Relaxed structures: Sr2AsI

In Sr2AsI, every As atom was replaced by N, P, Sb or Bi. Each began in the structure of Sr2AsI, and the atoms and the lattice relaxed within its symmetry.

Sr2AsI (R-3m), relaxed in rev-vdW-DF2 (CP2K):
{"group": "R-3m", "cell": {"a": 4.598, "c": 23.472}, "sites": [["As", "3a", 0, 0, 0], ["I", "3b", 0, 0, 0.5], ["Sr", "6c", 0, 0, 0.2667]]}

Sr2NI (R-3m), relaxed in HSE06 (our DFT code):
{"group": "R-3m", "cell": {"a": 4.002, "c": 23.297}, "sites": [["I", "3b", 0, 0, 0.5], ["N", "3a", 0, 0, 0], ["Sr", "6c", 0, 0, 0.2771]]}

Sr2NI (R-3m), relaxed in r2SCAN (our DFT code):
{"group": "R-3m", "cell": {"a": 4.015, "c": 23.25}, "sites": [["I", "3b", 0, 0, 0.5], ["N", "3a", 0, 0, 0], ["Sr", "6c", 0, 0, 0.2768]]}

Sr2PI (R-3m), relaxed in HSE06 (our DFT code):
{"group": "R-3m", "cell": {"a": 4.526, "c": 23.554}, "sites": [["I", "3b", 0, 0, 0.5], ["P", "3a", 0, 0, 0], ["Sr", "6c", 0, 0, 0.269]]}

Sr2PI (R-3m), relaxed in r2SCAN (our DFT code):
{"group": "R-3m", "cell": {"a": 4.53, "c": 23.503}, "sites": [["I", "3b", 0, 0, 0.5], ["P", "3a", 0, 0, 0], ["Sr", "6c", 0, 0, 0.2686]]}

Sr2SbI (R-3m), relaxed in PBEsol (our DFT code):
{"group": "R-3m", "cell": {"a": 4.79, "c": 23.143}, "sites": [["I", "3b", 0, 0, 0.5], ["Sb", "3a", 0, 0, 0], ["Sr", "6c", 0, 0, 0.2622]]}

Sr2BiI (R-3m), relaxed in HSE06 (our DFT code):
{"group": "R-3m", "cell": {"a": 4.922, "c": 23.736}, "sites": [["Bi", "3a", 0, 0, 0], ["I", "3b", 0, 0, 0.5], ["Sr", "6c", 0, 0, 0.2625]]}

Sr2BiI (R-3m), relaxed in PBEsol (our DFT code):
{"group": "R-3m", "cell": {"a": 4.854, "c": 23.155}, "sites": [["Bi", "3a", 0, 0, 0], ["I", "3b", 0, 0, 0.5], ["Sr", "6c", 0, 0, 0.2609]]}

Sr2BiI (R-3m), relaxed in rev-vdW-DF2 (CP2K):
{"group": "R-3m", "cell": {"a": 4.923, "c": 23.528}, "sites": [["Bi", "3a", 0, 0, 0], ["I", "3b", 0, 0, 0.5], ["Sr", "6c", 0, 0, 0.2609]]}

Sr2PI (R-3m), held on the lattice of Sr2AsI, relaxed in HSE06 (our DFT code):
{"group": "R-3m", "cell": {"a": 4.618, "c": 23.597}, "sites": [["I", "3b", 0, 0, 0.5], ["P", "3a", 0, 0, 0], ["Sr", "6c", 0, 0, 0.2697]]}

Sr2PI (R-3m), held on the lattice of Sr2AsI, relaxed in PBEsol (our DFT code):
{"group": "R-3m", "cell": {"a": 4.552, "c": 23.161}, "sites": [["I", "3b", 0, 0, 0.5], ["P", "3a", 0, 0, 0], ["Sr", "6c", 0, 0, 0.2686]]}

Sr2PI (R-3m), held on the lattice of Sr2AsI, relaxed in r2SCAN (our DFT code):
{"group": "R-3m", "cell": {"a": 4.614, "c": 23.544}, "sites": [["I", "3b", 0, 0, 0.5], ["P", "3a", 0, 0, 0], ["Sr", "6c", 0, 0, 0.2692]]}
